Relaxed structures: WPt2

One point defect at a time was put into WPt2: W vacancy; Pt-on-W antisite; Pt vacancy. The perfect cell has 27 atoms. Its lattice was held, and the atoms relaxed.

A neutral W vacancy in WPt2 (Immm), 27-atom cell, relaxed in r2SCAN:
{"group": "Immm", "cell": {"a": 8.298, "b": 8.312, "c": 11.872}, "sites": [["Pt", "4e", 0.1614, 0.5, 0.5], ["Pt", "8m", 0.1641, 0.5, 0.1696], ["Pt", "8n", 0.1644, 0.167, 0.5], ["Pt", "16o", 0.1627, 0.1669, 0.1649], ["W", "4g", 0, 0.3374, 0], ["W", "4i", 0, 0, 0.3282], ["W", "8l", 0, 0.3328, 0.3344]]}

A neutral W vacancy in WPt2 (Immm), 27-atom cell, relaxed in PBEsol:
{"group": "Immm", "cell": {"a": 8.261, "b": 8.276, "c": 11.82}, "sites": [["Pt", "4e", 0.1614, 0.5, 0.5], ["Pt", "8m", 0.1641, 0.5, 0.1688], ["Pt", "8n", 0.1643, 0.1671, 0.5], ["Pt", "16o", 0.163, 0.1667, 0.1652], ["W", "4g", 0, 0.3348, 0], ["W", "4i", 0, 0, 0.3287], ["W", "8l", 0, 0.3331, 0.3341]]}

A neutral Pt-on-W antisite in WPt2 (Immm), 27-atom cell, relaxed in r2SCAN:
{"group": "Immm", "cell": {"a": 8.298, "b": 8.312, "c": 11.872}, "sites": [["Pt", "2a", 0, 0, 0], ["Pt", "4e", 0.1595, 0.5, 0.5], ["Pt", "8m", 0.163, 0.5, 0.167], ["Pt", "8n", 0.1634, 0.1671, 0.5], ["Pt", "16o", 0.1648, 0.1693, 0.1683], ["W", "4g", 0, 0.3383, 0], ["W", "4i", 0, 0, 0.3319], ["W", "8l", 0, 0.3323, 0.3339]]}

A neutral Pt-on-W antisite in WPt2 (Immm), 27-atom cell, relaxed in PBEsol:
{"group": "Immm", "cell": {"a": 8.261, "b": 8.276, "c": 11.82}, "sites": [["Pt", "2a", 0, 0, 0], ["Pt", "4e", 0.1596, 0.5, 0.5], ["Pt", "8m", 0.163, 0.5, 0.1661], ["Pt", "8n", 0.1634, 0.1673, 0.5], ["Pt", "16o", 0.1651, 0.1689, 0.1684], ["W", "4g", 0, 0.3351, 0], ["W", "4i", 0, 0, 0.3323], ["W", "8l", 0, 0.3328, 0.3337]]}

A neutral Pt vacancy in WPt2 (Immm), 27-atom cell, relaxed in r2SCAN:
{"group": "Imm2", "cell": {"a": 8.312, "b": 11.872, "c": 8.298}, "sites": [["Pt", "2a", 0, 0, 0.648], ["Pt", "4c", 0.1671, 0.5, 0.1624], ["Pt", "4c", 0.1766, 0.5, 0.8376], ["Pt", "4d", 0, 0.3327, 0.3376], ["Pt", "4d", 0, 0.3343, 0.6659], ["Pt", "8e", 0.1642, 0.1627, 0.1666], ["Pt", "8e", 0.1663, 0.1663, 0.8365], ["W", "2a", 0, 0, 0.9952], ["W", "4c", 0.167, 0.5, 0.5014], ["W", "4d", 0, 0.3326, 0.0008], ["W", "8e", 0.1687, 0.1666, 0.4991]]}

A neutral Pt vacancy in WPt2 (Immm), 27-atom cell, relaxed in PBEsol:
{"group": "Imm2", "cell": {"a": 8.276, "b": 11.82, "c": 8.261}, "sites": [["Pt", "2a", 0, 0, 0.6497], ["Pt", "4c", 0.1672, 0.5, 0.1624], ["Pt", "4c", 0.1758, 0.5, 0.8373], ["Pt", "4d", 0, 0.3328, 0.3374], ["Pt", "4d", 0, 0.3343, 0.6658], ["Pt", "8e", 0.1644, 0.163, 0.1665], ["Pt", "8e", 0.1663, 0.1664, 0.8364], ["W", "2a", 0, 0, 0.9956], ["W", "4c", 0.1668, 0.5, 0.5013], ["W", "4d", 0, 0.3327, 0.0006], ["W", "8e", 0.1682, 0.1666, 0.4992]]}
